Hg3Be3Se4Te2 (P3m1)

This crystal was built from Cd3Zn3Se4Te2 (P3m1; itself made from ZnSe by substitution) by replacing Zn by Be, then replacing Cd by Hg.

The geometry is from r2SCAN (our DFT code, 500 eV cutoff) under symmetry constraints. Values from the hybrid HSE06 (VASP), PBEsol (our DFT code) and the machine-learned potential PET-MAD-S 1.6 follow a separate relaxation.

Computing times, on virtual CPUs of a shared AMD EPYC server
Method | k-points | One run
r2SCAN (our DFT code) | 7×7×1 | 46 s on 1 CPU
r2SCAN (VASP) | 7×7×1 | not given
PBEsol (our DFT code) | 7×7×1 | 32 s on 1 CPU
r2SCAN+SOC (our DFT code) | 7×7×1 | 74 s on 2 CPUs
TM (VASP) | 7×7×1 | not given
r2SCANh (our DFT code) | 4×4×1 | 77 s on 2 CPUs
HSE06 (VASP) | 4×4×1 | not given
PET-MAD-S 1.6 | n/a | under 1 s on 1 CPU
One run is the wall time to compute the 12-atom cell from scratch, at fixed geometry with those k-points, plus any analysis of its bands, orbitals and charges, which differs between methods. Semilocal runs correct the energies, forces and stresses of r2SCANh (our DFT code) and HSE06 (VASP) for a coarse k-mesh, and a single run's time leaves them out.

Spin-orbit coupling is left out of the properties listed below, though the crystal holds Hg and Te. The HSE06 k-mesh is coarse, which can put its gap about 0.1 eV off.

Property | r2SCAN | HSE06 | PBEsol | PET-MAD-S 1.6
Band gap (eV) | 0.00 | 0.37 | 0.00 | n/a
Formation energy (eV/atom) | −0.369 | −0.397 | −0.288 | −0.388
Volume per atom (Å³) | 24.82 | 24.73 | 24.21 | 24.86
Bulk modulus (GPa) | n/a | n/a | 54 | 51
Harmonic-mean electron mass (m_e) | n/a | 0.092 | n/a | n/a
Harmonic-mean hole mass (m_e) | n/a | 0.25 | n/a | n/a
Shear modulus (GPa) | n/a | n/a | 21 | 22
Debye temperature from elasticity (K) | n/a | n/a | 203 | 206
Highest TO phonon at Γ (cm⁻¹) | 543 | n/a | 537 | 548

It has no band gap in r2SCAN.

At 0 K, r2SCAN finds no imaginary vibration at the zone centre.

The crystal is trigonal (P3m1). Its primitive cell in POSCAR format:
Hg3Be3Se4Te2
1.0
4.0831 0 0
-2.0415 3.536 0
0 0 20.6314
Be Se Hg Te
3 4 3 2
Direct
0 0 0.9995
0.6667 0.3333 0.3204
0.3333 0.6667 0.6794
0.3333 0.6667 0.0295
0.6667 0.3333 0.2145
0.6667 0.3333 0.709
0 0 0.8938
0.3333 0.6667 0.1559
0 0 0.491
0.6667 0.3333 0.8359
0 0 0.3586
0.3333 0.6667 0.5624